Relaxed structures: GaAl2C

In GaAl2C, every Ga atom was replaced by Si, Zn, In or Sn. Each began in the structure of GaAl2C, and the atoms and the lattice relaxed within its symmetry.

GaAl2C (R-3m), unstable to distortion according to a learned potential, relaxed in r2SCAN:
{"group": "R-3m", "cell": {"a": 3.111, "c": 20.966}, "sites": [["Al", "6c", 0, 0, 0.118], ["C", "3b", 0, 0, 0.5], ["Ga", "3a", 0, 0, 0]]}

GaAl2C (R-3m), unstable to distortion according to a learned potential, relaxed in PBEsol:
{"group": "R-3m", "cell": {"a": 3.096, "c": 21.035}, "sites": [["Al", "6c", 0, 0, 0.1178], ["C", "3b", 0, 0, 0.5], ["Ga", "3a", 0, 0, 0]]}

SiAl2C (R-3m), unstable to distortion according to a learned potential, relaxed in PBEsol:
{"group": "R-3m", "cell": {"a": 3.075, "c": 20.593}, "sites": [["Al", "6c", 0, 0, 0.1169], ["C", "3b", 0, 0, 0.5], ["Si", "3a", 0, 0, 0]]}

ZnAl2C (R-3m), unstable to distortion according to a learned potential, relaxed in PBEsol:
{"group": "R-3m", "cell": {"a": 3.071, "c": 21.283}, "sites": [["Al", "6c", 0, 0, 0.1181], ["C", "3b", 0, 0, 0.5], ["Zn", "3a", 0, 0, 0]]}

InAl2C (R-3m), relaxed in PBEsol:
{"group": "R-3m", "cell": {"a": 3.157, "c": 22.017}, "sites": [["Al", "6c", 0, 0, 0.1203], ["C", "3b", 0, 0, 0.5], ["In", "3a", 0, 0, 0]]}

SnAl2C (R-3m), unstable to distortion according to a learned potential, relaxed in PBEsol:
{"group": "R-3m", "cell": {"a": 3.164, "c": 22.165}, "sites": [["Al", "6c", 0, 0, 0.1207], ["C", "3b", 0, 0, 0.5], ["Sn", "3a", 0, 0, 0]]}

SnAl2C (R-3m), held on the lattice of GaAl2C, relaxed in r2SCAN:
{"group": "R-3m", "cell": {"a": 3.111, "c": 20.967}, "sites": [["Al", "6c", 0, 0, 0.1201], ["C", "3b", 0, 0, 0.5], ["Sn", "3a", 0, 0, 0]]}

SnAl2C (R-3m), held on the lattice of GaAl2C, relaxed in PBEsol:
{"group": "R-3m", "cell": {"a": 3.096, "c": 21.035}, "sites": [["Al", "6c", 0, 0, 0.1199], ["C", "3b", 0, 0, 0.5], ["Sn", "3a", 0, 0, 0]]}
